Crystal record: Hf3Ti3Fe4Ni2 (I4/mmm)

Hf3Ti3Fe4Ni2 was built from Hf3Fe2Ni (P4/mmm) by replacing 50% of the Hf by Ti in an ordered pattern.

How was it computed?
The DFT code relaxed the cell in r2SCAN, with the DFT code's soft PAW datasets, plane waves to 500 eV, Gaussian smearing of 0.1 eV. A copy was also relaxed with the hybrid HSE06 and PBEsol.

Computing times, on virtual CPUs of a shared AMD EPYC server
Method | k-points | One run
r2SCAN | 7×7×7 | 72 s on 1 CPU
PBEsol | 7×7×7 | 51 s on 1 CPU
r2SCAN+rVV10 | 7×7×7 | 85 s on 2 CPUs
HSE06 | 7×7×7 | 44 s on 16 CPUs
HISS | 7×7×7 | 44 s on 16 CPUs
One run is the wall time to compute the 12-atom cell from scratch, at fixed geometry with those k-points, plus any analysis of its bands, orbitals and charges, which differs between methods.

The properties listed below are for a state with no moment on Fe or Ni. HSE06 tends to make a metal's bands too wide and its moments too large, so a GGA is often nearer to measurement. The density of states is a broadened average over interpolated bands, and can be 20% or more from the value at the Fermi level itself.

What does the calculation predict?
Property | Method and value
Formation energy (eV/atom) | r2SCAN gives −0.189, HSE06 gives 0.001, PBEsol gives −0.363
Volume per atom (Å³) | r2SCAN gives 14.20, HSE06 gives 14.27, PBEsol gives 13.90
Bulk modulus (GPa) | PBEsol gives 185
Density of states within 0.4 eV of E_F (states/eV per atom) | r2SCAN gives 0.77, HSE06 gives 0.47, PBEsol gives 0.85

It has no band gap in r2SCAN, and the states at the Fermi level are mainly Ti d, Fe d and Ni d. It has none in HSE06 or HISS either.

What is known of its stability?
At 0 K, r2SCAN finds no imaginary vibration at the zone centre, though HSE06 finds it unstable, with imaginary vibration at the zone centre (down to 63i cm⁻¹). Its r2SCAN energy of mixing from Hf3Fe2Ni and Ti3Fe2Ni in the P4/mmm structure is +30 meV/atom.

Where are the atoms?
The crystal is tetragonal (I4/mmm). Its primitive cell in POSCAR format:
Hf3Ti3Fe4Ni2
1.0
-3.0307 0 -3.0307
-3.0307 0 3.0307
3.0307 9.2728 0
Fe Ni Ti Hf
4 2 3 3
Direct
0.0828 0.5828 0.1655
0.5828 0.0828 0.1655
0.4172 0.9172 0.8345
0.9172 0.4172 0.8345
0.25 0.75 0.5
0.75 0.25 0.5
0 0 0
0.6626 0.6626 0.3253
0.3374 0.3374 0.6747
0.5 0.5 0
0.1664 0.1664 0.3328
0.8336 0.8336 0.6672